Relaxed structures: Al2AsSb

Biaxial strain was applied to Al2AsSb in the (10-10) plane. Positive strain is tensile. Indices refer to the conventional cell of the ordered crystal (R3m). The atoms and the rest of the lattice relaxed, so that the only stress is the imposed one.

Al2AsSb (R3m), +0.8% biaxial strain in the (10-10) plane, relaxed in PBEsol (VASP):
{"group": "Cm", "cell": {"a": 7.215, "b": 4.222, "c": 7.309, "beta": 108.97}, "sites": [["Al", "2a", 0.0066, 0.5, 0.5173], ["Al", "2a", 0.4951, 0.5, 0.9848], ["As", "2a", 0.1247, 0.5, 0.8758], ["Sb", "2a", 0.1236, 0, 0.3721]]}

Al2AsSb (R3m), +1.6% biaxial strain in the (10-10) plane, relaxed in PBEsol (VASP):
{"group": "Cm", "cell": {"a": 7.177, "b": 4.255, "c": 7.347, "beta": 108.52}, "sites": [["Al", "2a", 0.0074, 0.5, 0.5176], ["Al", "2a", 0.4955, 0.5, 0.9853], ["As", "2a", 0.1239, 0.5, 0.8751], ["Sb", "2a", 0.1232, 0, 0.3719]]}

Al2AsSb (R3m), +2.4% biaxial strain in the (10-10) plane, relaxed in PBEsol (VASP):
{"group": "Cm", "cell": {"a": 7.14, "b": 4.289, "c": 7.386, "beta": 108.08}, "sites": [["Al", "2a", 0.0082, 0.5, 0.5179], ["Al", "2a", 0.4959, 0.5, 0.9858], ["As", "2a", 0.1232, 0.5, 0.8745], ["Sb", "2a", 0.1227, 0, 0.3718]]}

Al2AsSb (R3m), +2.4% biaxial strain in the (10-10) plane, other dimensions held, relaxed in PBEsol (VASP):
{"group": "Cm", "cell": {"a": 7.254, "b": 4.289, "c": 7.426, "beta": 109.0}, "sites": [["Al", "2a", 0.0071, 0.5, 0.5172], ["Al", "2a", 0.4959, 0.5, 0.9855], ["As", "2a", 0.124, 0.5, 0.8747], ["Sb", "2a", 0.123, 0, 0.3726]]}
